Relaxed structures: Zn3Al2S6

In Zn3Al2S6, one Zn atom in 9 was replaced by Ga or In. All runs used one cell of 33 atoms, in which the atoms and the lattice relaxed.

Zn3Al2S6 (R3), relaxed in PBEsol (VASP):
{"group": "R3", "cell": {"a": 6.506, "c": 18.219}, "sites": [["Al", "3a", 0, 0, 0.3351], ["Al", "3a", 0, 0, 0.9987], ["S", "3a", 0, 0, 0.2096], ["S", "3a", 0, 0, 0.5514], ["S", "3a", 0, 0, 0.873], ["S", "9b", 0.0016, 0.3392, 0.7054], ["Zn", "9b", 0.0219, 0.3505, 0.1665]]}

Ga substituting for Zn in Zn3Al2S6 (R3), 1 in 9, spin-polarized, relaxed in PBEsol (VASP):
33
Lattice="-3.2469 5.6566 -0.0079 3.2696 5.6697 -0.0389 0.0869 0.0755 -18.3249" pbc="T T T"
Al -3.152 5.721 -18.308
S 0.088 3.867 -16.237
S 0.1 7.623 -16.089
S -3.151 5.734 -16.018
Zn -0.941 2.093 -15.309
Zn 2.145 3.841 -15.324
Zn -0.896 5.648 -15.274
S -0.977 1.994 -12.981
S -0.962 9.508 -13.006
S -0.908 5.771 -12.94
Al 0.13 3.848 -12.311
Al 0.155 7.677 -12.286
S 3.249 5.721 -10.179
S 0.09 3.772 -10.021
S 0.135 7.739 -10.003
Zn 2.249 3.982 -9.155
Ga -1.134 5.743 -9.208
Zn -0.937 1.855 -9.147
S 2.232 7.538 -6.86
S 2.118 3.807 -6.839
S -1.134 5.565 -6.744
Al 3.231 5.636 -6.112
Al -0.017 3.734 -6.043
S 0.001 7.529 -4.009
S -0.003 3.737 -3.757
S 3.235 5.644 -3.834
Zn -1.045 5.765 -3.074
Zn 2.039 7.509 -3.052
Zn -0.989 9.309 -3.049
S -1.103 5.69 -0.738
S 2.169 7.504 -0.731
S -1.026 9.436 -0.728
Al 0.009 7.538 -0.051

In substituting for Zn in Zn3Al2S6 (R3), 1 in 9, spin-polarized, relaxed in PBEsol (VASP):
33
Lattice="-3.2691 5.6834 -0.025 3.3001 5.7014 -0.0618 0.1028 0.1398 -18.4064" pbc="T T T"
Al -3.144 5.797 -18.398
S 0.111 3.96 -16.339
S 0.128 7.718 -16.195
S -3.143 5.823 -16.106
Zn -0.924 2.176 -15.425
Zn 2.181 3.924 -15.447
Zn -0.875 5.74 -15.363
S -0.959 2.102 -13.099
S -0.951 9.598 -13.149
S -0.846 5.872 -13.019
Al 0.175 3.93 -12.397
Al 0.21 7.803 -12.41
S 3.101 5.816 -10.35
S 0.113 3.796 -10.109
S 0.205 7.978 -10.141
In -1.188 5.914 -9.251
Zn -0.957 1.918 -9.195
Zn 2.23 4.089 -9.21
S -0.997 1.854 -6.858
S 2.118 3.84 -6.893
S -1.141 5.558 -6.621
Al 3.252 5.638 -6.114
Al -0.002 3.715 -6.034
S 0.019 7.551 -4.017
S 3.257 5.652 -3.837
S 0.016 3.718 -3.744
Zn -1.047 5.771 -3.114
Zn 2.063 7.527 -3.066
Zn -0.983 9.333 -3.066
S -1.117 5.722 -0.768
S 2.185 7.506 -0.744
S -0.995 9.468 -0.746
Al 0.021 7.554 -0.075
